Relaxed structures: NiSe

In NiSe, one Ni atom in 14 was replaced by Cu or Sb. All runs used one cell of 28 atoms, in which the atoms and the lattice relaxed.

NiSe (R-3m), relaxed in r2SCAN+D3(BJ):
{"group": "R-3m", "cell": {"a": 3.67, "c": 18.102}, "sites": [["Ni", "6c", 0, 0, 0.1266], ["Se", "6c", 0, 0, 0.2559]]}

NiSe (R-3m), relaxed in rVV10:
{"group": "R-3m", "cell": {"a": 3.745, "c": 18.458}, "sites": [["Ni", "6c", 0, 0, 0.1268], ["Se", "6c", 0, 0, 0.2564]]}

NiSe (R-3m), relaxed in HSE06+D3(BJ):
{"group": "R-3m", "cell": {"a": 3.604, "c": 17.427}, "sites": [["Ni", "6c", 0, 0, 0.1254], ["Se", "6c", 0, 0, 0.26]]}

Cu substituting for Ni in NiSe (R-3m), 1 in 14, relaxed in r2SCAN+D3(BJ):
{"group": "R3", "cell": {"a": 9.72, "c": 18.152}, "sites": [["Cu", "3a", 0, 0, 0.8752], ["Ni", "3a", 0, 0, 0.1257], ["Ni", "9b", 0.0465, 0.2346, 0.7944], ["Ni", "9b", 0.0466, 0.237, 0.5395], ["Ni", "9b", 0.1425, 0.7136, 0.873], ["Ni", "9b", 0.1431, 0.7146, 0.1262], ["Se", "3a", 0, 0, 0.2546], ["Se", "3a", 0, 0, 0.7398], ["Se", "9b", 0.0489, 0.2398, 0.4109], ["Se", "9b", 0.0493, 0.2471, 0.9246], ["Se", "9b", 0.1422, 0.713, 0.2551], ["Se", "9b", 0.1428, 0.7159, 0.7446]]}

Cu substituting for Ni in NiSe (R-3m), 1 in 14, relaxed in rVV10:
{"group": "R3", "cell": {"a": 9.917, "c": 18.468}, "sites": [["Cu", "3a", 0, 0, 0.8753], ["Ni", "3a", 0, 0, 0.1259], ["Ni", "9b", 0.0464, 0.2372, 0.5393], ["Ni", "9b", 0.0465, 0.2345, 0.7944], ["Ni", "9b", 0.1426, 0.7138, 0.8729], ["Ni", "9b", 0.1429, 0.7143, 0.1263], ["Se", "3a", 0, 0, 0.2553], ["Se", "3a", 0, 0, 0.7389], ["Se", "9b", 0.0486, 0.2397, 0.4102], ["Se", "9b", 0.0494, 0.2472, 0.9255], ["Se", "9b", 0.142, 0.7127, 0.2558], ["Se", "9b", 0.1428, 0.7158, 0.7438]]}

Cu substituting for Ni in NiSe (R-3m), 1 in 14, relaxed in HSE06+D3(BJ):
{"group": "R3", "cell": {"a": 9.427, "c": 17.786}, "sites": [["Cu", "3a", 0, 0, 0.8797], ["Ni", "3a", 0, 0, 0.1245], ["Ni", "9b", 0.0426, 0.2288, 0.7941], ["Ni", "9b", 0.044, 0.233, 0.5395], ["Ni", "9b", 0.1423, 0.7158, 0.1254], ["Ni", "9b", 0.143, 0.7152, 0.873], ["Se", "3a", 0, 0, 0.2576], ["Se", "3a", 0, 0, 0.7327], ["Se", "9b", 0.0476, 0.2518, 0.9304], ["Se", "9b", 0.0509, 0.2402, 0.4055], ["Se", "9b", 0.1397, 0.7115, 0.2605], ["Se", "9b", 0.1436, 0.7195, 0.74]]}

Sb substituting for Ni in NiSe (R-3m), 1 in 14, relaxed in r2SCAN+D3(BJ):
{"group": "R3", "cell": {"a": 9.791, "c": 18.356}, "sites": [["Ni", "3a", 0, 0, 0.1233], ["Ni", "9b", 0.043, 0.2333, 0.5373], ["Ni", "9b", 0.0444, 0.2253, 0.797], ["Ni", "9b", 0.1405, 0.711, 0.871], ["Ni", "9b", 0.1418, 0.7138, 0.1249], ["Sb", "3a", 0, 0, 0.8861], ["Se", "3a", 0, 0, 0.2504], ["Se", "3a", 0, 0, 0.731], ["Se", "9b", 0.0485, 0.4384, 0.5976], ["Se", "9b", 0.0491, 0.2407, 0.4112], ["Se", "9b", 0.14, 0.7085, 0.2527], ["Se", "9b", 0.1427, 0.7175, 0.7448]]}

Sb substituting for Ni in NiSe (R-3m), 1 in 14, relaxed in rVV10:
{"group": "R3", "cell": {"a": 10.026, "c": 18.62}, "sites": [["Ni", "3a", 0, 0, 0.1225], ["Ni", "9b", 0.0418, 0.2318, 0.5373], ["Ni", "9b", 0.0445, 0.2277, 0.7973], ["Ni", "9b", 0.1405, 0.7106, 0.8705], ["Ni", "9b", 0.1409, 0.713, 0.1248], ["Sb", "3a", 0, 0, 0.8881], ["Se", "3a", 0, 0, 0.2502], ["Se", "3a", 0, 0, 0.7327], ["Se", "9b", 0.0446, 0.4352, 0.5978], ["Se", "9b", 0.0485, 0.24, 0.4106], ["Se", "9b", 0.1388, 0.7072, 0.2533], ["Se", "9b", 0.1427, 0.7176, 0.7437]]}
